Relaxed structures: MoS2

In a sheet of MoS2, one Mo atom in 12 was replaced by V, W or Re. All runs used one cell of 36 atoms, in which the atoms and the in-plane lattice relaxed.

W substituting for Mo in a sheet of MoS2, 1 in 12, relaxed in PBE (Quantum ESPRESSO):
36
Lattice="0 11.0248 0 -9.5478 -5.5124 0 0 0 16.1307" pbc="T T F"
S -6.365 -3.675 6.501
S -7.956 -0.914 6.502
S -4.776 -0.919 6.502
S -1.596 -0.921 6.502
S -6.364 1.839 6.502
S -3.182 1.835 6.502
S 0 1.837 6.501
S -7.956 4.594 6.501
S -4.769 4.591 6.502
S -1.589 4.594 6.502
S -3.184 7.348 6.502
S -0.001 7.352 6.502
W -7.956 -4.594 8.065
Mo -9.545 -1.833 8.065
Mo -6.368 -1.833 8.065
Mo -3.186 -1.839 8.065
Mo -7.956 0.923 8.065
Mo -4.774 0.919 8.065
Mo -1.594 0.914 8.065
Mo -6.36 3.675 8.065
Mo -3.179 3.673 8.065
Mo -4.771 6.427 8.065
Mo -1.591 6.431 8.065
Mo -0.005 9.187 8.065
S -6.365 -3.675 9.63
S -7.956 -0.914 9.629
S -4.776 -0.919 9.629
S -1.596 -0.921 9.629
S -6.364 1.839 9.629
S -3.182 1.835 9.629
S 0 1.837 9.63
S -7.956 4.594 9.63
S -4.769 4.591 9.629
S -1.589 4.594 9.629
S -3.184 7.348 9.629
S -0.001 7.352 9.629
